Relaxed structures: In3PSb2

In In3PSb2, every P atom was replaced by N or As. Each began in the structure of In3PSb2, and the atoms and the lattice relaxed within its symmetry.

In3PSb2 (P3m1), relaxed in r2SCAN+SOC (our DFT code):
{"group": "P3m1", "cell": {"a": 4.482, "c": 11.009}, "sites": [["In", "1a", 0, 0, 0.3515], ["In", "1b", "1/3", "2/3", 0.001], ["In", "1c", "2/3", "1/3", 0.6491], ["P", "1a", 0, 0, 0.5842], ["Sb", "1b", "1/3", "2/3", 0.2571], ["Sb", "1c", "2/3", "1/3", 0.9071]]}

In3NSb2 (P3m1), relaxed in r2SCAN+SOC (our DFT code):
{"group": "P3m1", "cell": {"a": 4.251, "c": 10.757}, "sites": [["In", "1a", 0, 0, 0.383], ["In", "1b", "1/3", "2/3", 0.005], ["In", "1c", "2/3", "1/3", 0.6246], ["N", "1a", 0, 0, 0.582], ["Sb", "1b", "1/3", "2/3", 0.2643], ["Sb", "1c", "2/3", "1/3", 0.8911]]}

In3NSb2 (P3m1), relaxed in HSE06 (our DFT code):
{"group": "P3m1", "cell": {"a": 4.251, "c": 10.707}, "sites": [["In", "1a", 0, 0, 0.3819], ["In", "1b", "1/3", "2/3", 0.0044], ["In", "1c", "2/3", "1/3", 0.6259], ["N", "1a", 0, 0, 0.5814], ["Sb", "1b", "1/3", "2/3", 0.2643], ["Sb", "1c", "2/3", "1/3", 0.892]]}

In3NSb2 (P3m1), relaxed in LDA (CP2K):
{"group": "P3m1", "cell": {"a": 4.183, "c": 10.671}, "sites": [["In", "1a", 0, 0, 0.3835], ["In", "1b", "1/3", "2/3", 0.0054], ["In", "1c", "2/3", "1/3", 0.6241], ["N", "1a", 0, 0, 0.5831], ["Sb", "1b", "1/3", "2/3", 0.2637], ["Sb", "1c", "2/3", "1/3", 0.8901]]}

In3AsSb2 (P3m1), relaxed in r2SCAN+SOC (our DFT code):
{"group": "P3m1", "cell": {"a": 4.533, "c": 11.106}, "sites": [["As", "1a", 0, 0, 0.5841], ["In", "1a", 0, 0, 0.3456], ["In", "1b", "1/3", "2/3", 0.0006], ["In", "1c", "2/3", "1/3", 0.6543], ["Sb", "1b", "1/3", "2/3", 0.2551], ["Sb", "1c", "2/3", "1/3", 0.9102]]}

In3AsSb2 (P3m1), relaxed in HSE06 (our DFT code):
{"group": "P3m1", "cell": {"a": 4.529, "c": 11.1}, "sites": [["As", "1a", 0, 0, 0.5839], ["In", "1a", 0, 0, 0.3452], ["In", "1b", "1/3", "2/3", 0.0006], ["In", "1c", "2/3", "1/3", 0.6548], ["Sb", "1b", "1/3", "2/3", 0.255], ["Sb", "1c", "2/3", "1/3", 0.9105]]}

In3AsSb2 (P3m1), relaxed in LDA (CP2K):
{"group": "P3m1", "cell": {"a": 4.475, "c": 10.96}, "sites": [["As", "1a", 0, 0, 0.5844], ["In", "1a", 0, 0, 0.3453], ["In", "1b", "1/3", "2/3", 0.0006], ["In", "1c", "2/3", "1/3", 0.6545], ["Sb", "1b", "1/3", "2/3", 0.2549], ["Sb", "1c", "2/3", "1/3", 0.9103]]}

In3AsSb2 (P3m1), held on the lattice of In3PSb2, relaxed in r2SCAN (our DFT code):
{"group": "P3m1", "cell": {"a": 4.484, "c": 11.01}, "sites": [["As", "1a", 0, 0, 0.5844], ["In", "1a", 0, 0, 0.3459], ["In", "1b", "1/3", "2/3", 0.0008], ["In", "1c", "2/3", "1/3", 0.6543], ["Sb", "1b", "1/3", "2/3", 0.2549], ["Sb", "1c", "2/3", "1/3", 0.9098]]}

In3AsSb2 (P3m1), held on the lattice of In3PSb2, relaxed in PBEsol (our DFT code):
{"group": "P3m1", "cell": {"a": 4.458, "c": 10.954}, "sites": [["As", "1a", 0, 0, 0.5849], ["In", "1a", 0, 0, 0.3461], ["In", "1b", "1/3", "2/3", 0.0008], ["In", "1c", "2/3", "1/3", 0.654], ["Sb", "1b", "1/3", "2/3", 0.2547], ["Sb", "1c", "2/3", "1/3", 0.9095]]}

In3AsSb2 (P3m1), held on the lattice of In3PSb2, relaxed in r2SCAN+SOC (our DFT code):
{"group": "P3m1", "cell": {"a": 4.482, "c": 11.009}, "sites": [["As", "1a", 0, 0, 0.5845], ["In", "1a", 0, 0, 0.346], ["In", "1b", "1/3", "2/3", 0.0008], ["In", "1c", "2/3", "1/3", 0.6542], ["Sb", "1b", "1/3", "2/3", 0.2549], ["Sb", "1c", "2/3", "1/3", 0.9097]]}

In3AsSb2 (P3m1), held on the lattice of In3PSb2, relaxed in HSE06 (our DFT code):
{"group": "P3m1", "cell": {"a": 4.477, "c": 10.997}, "sites": [["As", "1a", 0, 0, 0.5843], ["In", "1a", 0, 0, 0.3456], ["In", "1b", "1/3", "2/3", 0.0008], ["In", "1c", "2/3", "1/3", 0.6546], ["Sb", "1b", "1/3", "2/3", 0.2548], ["Sb", "1c", "2/3", "1/3", 0.9099]]}

In3AsSb2 (P3m1), held on the lattice of In3PSb2, relaxed in LDA (CP2K):
{"group": "P3m1", "cell": {"a": 4.425, "c": 10.859}, "sites": [["As", "1a", 0, 0, 0.5848], ["In", "1a", 0, 0, 0.3456], ["In", "1b", "1/3", "2/3", 0.0007], ["In", "1c", "2/3", "1/3", 0.6543], ["Sb", "1b", "1/3", "2/3", 0.2547], ["Sb", "1c", "2/3", "1/3", 0.9098]]}
